Triclinic WHfNbO6 from first principles

This crystal was derived from WTi2O6 (C2; itself made from TiO2 by substitution) by replacing 50% of the Ti by Hf in an ordered pattern, then replacing Ti by Nb.

PBEsol: plane-wave DFT (our DFT code), gave the structure

Computing times, on virtual CPUs of a shared AMD EPYC server
Method | k-points | One run
PBEsol (our DFT code) | 7×7×5 | 1.8 min on 1 CPU
HSE06 (our DFT code) | 7×7×5 | 1.8 min on 8 CPUs
PBEsol+DMFT (w2dynamics) | 8×6×6 | not given
One run is the wall time to compute the 9-atom cell from scratch, at fixed geometry with those k-points, plus any analysis of its bands, orbitals and charges, which differs between methods. DMFT's k-points and times are for primitive cells, which can have fewer atoms, and one run covers its bands and all the iterations of its loop.

The density of states is a broadened average over interpolated bands, and can be 20% or more from the value at the Fermi level itself.

The crystal is triclinic (P1). Its primitive cell in JSON:
{"lattice_angstrom": [[5.06, -2.4644, -0.0153], [5.3327, 2.9646, 0.0049], [-0.0129, 0.0594, 7.0607]], "species": ["O", "O", "O", "O", "O", "O", "Hf", "Nb", "W"], "fractional": [[0.7209, 0.5271, 0.1789], [0.1719, 0.1975, 0.4983], [0.5015, 0.7287, 0.8176], [0.5056, 0.26, 0.8244], [0.8314, 0.8043, 0.4993], [0.2688, 0.4824, 0.1768], [0.5039, 0.997, 0.6714], [0.9983, 0.5034, 0.3416], [0.4977, 0.4995, 0.9917]]}

Formation energy (eV/atom): PBEsol gives −2.229
Volume per atom (Å³): PBEsol gives 22.08
Density of states at E_F (states/eV per atom): PBEsol gives 0.45
Highest phonon at Γ (cm⁻¹): PBEsol gives 913

It has no band gap in PBEsol, and the states at the Fermi level are mainly W d and Nb d. r2SCAN in our DFT code has no result, as its relaxation didn't settle in 14 steps. r2SCAN in the program VASP has no result, as its relaxation didn't settle in 14 steps. Dynamical mean-field theory (PBEsol+DMFT in w2dynamics; U = 3.1 eV and J = 0.48 eV on Nb d; a static U of 8 eV on O p) describes the paramagnet at 600 K. Such results depend on U and J, and some true Mott insulators stay metals. The paramagnet is a Fermi liquid. It has a mass enhancement of 1.2 and no large unscreened d moment.

At 0 K, PBEsol finds no imaginary vibration at the zone centre. The hybrid HSE06 in our DFT code relaxes the crystal into a higher symmetry, or very nearly so.